Relaxed structures: Ni5AuZn6

In Ni5AuZn6, one Ni atom in 10 (next to 4 Ni and 8 Zn) was replaced by Al, Co or Pd. All runs used one cell of 24 atoms, in which the atoms and the lattice relaxed.

Al substituting for Ni (next to 4 Ni and 8 Zn) in Ni5AuZn6 (Pmmm), 1 in 10, relaxed in PBEsol:
{"group": "Fmm2", "cell": {"a": 7.006, "b": 10.651, "c": 15.891}, "sites": [["Al", "4a", 0, 0, 0.6698], ["Au", "8c", 0, 0.2447, 0.4981], ["Ni", "4a", 0, 0, 0.1709], ["Ni", "4a", 0, 0, 0.3339], ["Ni", "4a", 0, 0, 0.5064], ["Ni", "4a", 0, 0, 0.8248], ["Ni", "4a", 0, 0, 0.9973], ["Ni", "8c", 0, 0.2354, 0.6691], ["Ni", "8c", 0, 0.2446, 0.8311], ["Zn", "16e", 0.2332, 0.1217, 0.0875], ["Zn", "16e", 0.2338, 0.129, 0.2516], ["Zn", "16e", 0.2478, 0.1179, 0.911]]}

Co substituting for Ni (next to 4 Ni and 8 Zn) in Ni5AuZn6 (Pmmm), 1 in 10, relaxed in PBEsol:
{"group": "Fmm2", "cell": {"a": 6.672, "b": 10.771, "c": 16.165}, "sites": [["Au", "8c", 0, 0.249, 0.0004], ["Co", "4a", 0, 0, 0.671], ["Ni", "4a", 0, 0, 0.1706], ["Ni", "4a", 0, 0, 0.3293], ["Ni", "4a", 0, 0, 0.4992], ["Ni", "4a", 0, 0, 0.8298], ["Ni", "4a", 0, 0, 0], ["Ni", "8c", 0, 0.2493, 0.169], ["Ni", "8c", 0, 0.2493, 0.3307], ["Zn", "16e", 0.2482, 0.1175, 0.5901], ["Zn", "16e", 0.2489, 0.1259, 0.7497], ["Zn", "16e", 0.2497, 0.1183, 0.4101]]}

Pd substituting for Ni (next to 4 Ni and 8 Zn) in Ni5AuZn6 (Pmmm), 1 in 10, relaxed in PBEsol:
{"group": "Fmm2", "cell": {"a": 6.807, "b": 10.762, "c": 16.149}, "sites": [["Au", "8c", 0, 0.2477, 0.4993], ["Ni", "4a", 0, 0, 0.1708], ["Ni", "4a", 0, 0, 0.3306], ["Ni", "4a", 0, 0, 0.4979], ["Ni", "4a", 0, 0, 0.8326], ["Ni", "4a", 0, 0, 0.9988], ["Ni", "8c", 0, 0.2485, 0.1691], ["Ni", "8c", 0, 0.2485, 0.8315], ["Pd", "4a", 0, 0, 0.6697], ["Zn", "16e", 0.2428, 0.12, 0.0879], ["Zn", "16e", 0.245, 0.128, 0.2515], ["Zn", "16e", 0.2497, 0.1183, 0.9106]]}
